Computed properties of CsKPdH2 (I4mm)

This crystal was modelled from RbKPdH2 (I4mm) by replacing Rb by Cs.

Method
The geometry is from r2SCAN (VASP, 520 eV cutoff) under symmetry constraints. Single-point runs followed with the hybrid HSE06 (VASP). Values from PBEsol (Quantum ESPRESSO) and the machine-learned potential PET-OMAD-S follow a separate relaxation.

Computing times, on virtual CPUs of a shared Intel Xeon server
Method | k-points | One run
r2SCAN (VASP) | 6×6×6 | not given
r2SCAN (GPAW) | 6×6×6 | 3.5 min on 8 CPUs
PBEsol (Quantum ESPRESSO) | 6×6×6 | not given
MS2 (GPAW) | 6×6×6 | 4.7 min on 2 CPUs
MGGAC (VASP) | 6×6×6 | not given
HSE06 (VASP) | 8×8×8 | not given
DD-r2SCANH (VASP) | 4×4×4 | not given
PET-OMAD-S | n/a | under 1 s on 1 CPU
One run is the wall time to compute the 5-atom cell from scratch, at fixed geometry with those k-points, plus any analysis of its bands, orbitals and charges, which differs between methods. HSE06 (VASP) takes its exact exchange from every second k-point along each axis. One run of DD-r2SCANH (VASP) leaves out the run for its permittivity.

Structure
{"space_group": "I4mm (No. 107)", "abc_angstrom": [4.301, 4.301, 13.326], "angles": [90, 90, 90], "sites": [["H", "2a", 0, 0, 0.4831], ["H", "2a", 0, 0, 0.2296], ["K", "2a", 0, 0, 0.74], ["Cs", "2a", 0, 0, 0.0035], ["Pd", "2a", 0, 0, 0.3552]]}

Properties
Band gap (eV): r2SCAN gives 1.35, HSE06 gives 1.76, PBEsol gives 1.14
Formation energy (eV/atom): r2SCAN gives −0.287, PBEsol gives −0.231, PET-OMAD-S gives −0.229
Volume per atom (Å³): r2SCAN gives 24.65, PBEsol gives 23.06, PET-OMAD-S gives 23.58
Bulk modulus (GPa): PBEsol gives 15, PET-OMAD-S gives 10
Harmonic-mean electron mass (m_e): r2SCAN gives 0.408, PBEsol gives 0.359
Harmonic-mean hole mass (m_e): r2SCAN gives 1.74, PBEsol gives 1.79

In r2SCAN the gap is indirect; the valence edge is mainly Pd d. The hybrid DD-r2SCANH in the program VASP disagrees on the band gap, giving 2.30 eV.

Stability
At 0 K, r2SCAN finds no imaginary vibration at the zone centre, though PET-OMAD-S finds a vibration that is very soft or unstable.